Computed properties of Y4AuAl3 (Pmm2)

This crystal was built from Y4PtAl3 (Pmm2) by replacing Pt by Au.

Structure relaxed by r2SCAN in the program VASP. Relaxed separately: PBEsol (VASP), the machine-learned potential PET-OMat-S and BEEF-vdW (VASP).

Computing times, on virtual CPUs of a shared Intel Xeon server
Method | k-points | One run
r2SCAN (VASP) | 9×8×3 | not given
r2SCAN (GPAW) | 9×8×3 | 7.6 min on 4 CPUs
PBEsol (VASP) | 9×8×3 | not given
BEEF-vdW (VASP) | 9×8×3 | not given
LAK (VASP) | 9×8×3 | not given
PET-OMat-S | n/a | under 1 s on 1 CPU
One run is the wall time to compute the 8-atom cell from scratch, at fixed geometry with those k-points, plus any analysis of its bands, orbitals and charges, which differs between methods.

BEEF-vdW is a GGA with nonlocal correlation for dispersion forces, fitted with surface chemistry in mind. The density of states is a broadened average over interpolated bands, and can be 20% or more from the value at the Fermi level itself.

The crystal is orthorhombic, Pmm2 (No. 25), with a = 3.890 Å, b = 4.426 Å, c = 11.422 Å. Its sites are Al 1b (0, 1/2, 0.5887), 1c (1/2, 0, 0.2288), 1d (1/2, 1/2, 0.0913); Y 1a (0, 0, 0.0074), 1b (0, 1/2, 0.3123), 1c (1/2, 0, 0.5193), 1d (1/2, 1/2, 0.8052); Au 1a (0, 0, 0.7358).

Property | r2SCAN | PBEsol | PET-OMat-S | BEEF-vdW
Formation energy (eV/atom) | −0.598 | −0.533 | −0.538 | −0.514
Volume per atom (Å³) | 24.58 | 23.67 | 24.57 | 24.52
Bulk modulus (GPa) | n/a | n/a | 63 | n/a
Density of states at E_F (states/eV per atom) | 0.78 | 0.91 | n/a | 0.94

It has no band gap in r2SCAN, and the states at the Fermi level are mainly Y d.

At 0 K, PET-OMat-S finds it unstable, with imaginary vibration in a supercell of 32 atoms (down to 53i cm⁻¹).